Crystal record: Cr2Pt2SnSb (R3m)

This crystal was derived from Mn2Pt2SnSb (R3m; itself made from MnPtSn by substitution) by replacing Mn by Cr.

How was it computed?
Structure relaxed by PBEsol in the program VASP. Also run on that structure: SCAN (VASP). Relaxed separately: the machine-learned potential PET-OMat-S.

Computing times, on virtual CPUs of a shared server
Method | k-points | One run
PBEsol (VASP) | 9×9×9 | 1.7 min on 6 CPUs
SCAN (VASP) | 9×9×9 | 11 min on 6 CPUs
PET-OMat-S | n/a | under 1 s on 1 CPU
One run is the wall time to compute the 6-atom cell from scratch, at fixed geometry with those k-points, plus any analysis of its bands, orbitals and charges, which differs between methods.

The density of states is a broadened average over interpolated bands, and can be 20% or more from the value at the Fermi level itself. Bulk Cr2Pt2SnSb was computed with parallel spins. At its relaxed geometry under PBEsol, one antiparallel start ends about 40 meV per magnetic atom lower, so the moment, gap and stability given are not the ground state's.

Where are the atoms?
{"space_group": "R3m (No. 160, hexagonal axes)", "abc_angstrom": [4.324, 4.324, 21.217], "angles": [90, 90, 120], "sites": [["Cr", "3a", 0, 0, 0.998], ["Cr", "3a", 0, 0, 0.5019], ["Sn", "3a", 0, 0, 0.2505], ["Sb", "3a", 0, 0, 0.7498], ["Pt", "3a", 0, 0, 0.3759], ["Pt", "3a", 0, 0, 0.8739]]}

What does the calculation predict?
Property | PBEsol | PET-OMat-S | SCAN
Formation energy (eV/atom) | −0.082 | −0.150 | n/a
Spin moment per atom (μB) | 0.95 | n/a | 1.09
Volume per atom (Å³) | 19.08 | 19.93 | n/a
Bulk modulus (GPa) | n/a | 114 | n/a
Density of states at E_F (states/eV per atom) | 0.98 | n/a | 0.81

It has no band gap in PBEsol, and the states at the Fermi level are mainly Cr d. Local-orbital PBE in the program CP2K has no result, as it didn't converge within the allowed steps.

What is known of its stability?
At 0 K, PET-OMat-S finds no imaginary vibration in a supercell of 24 atoms.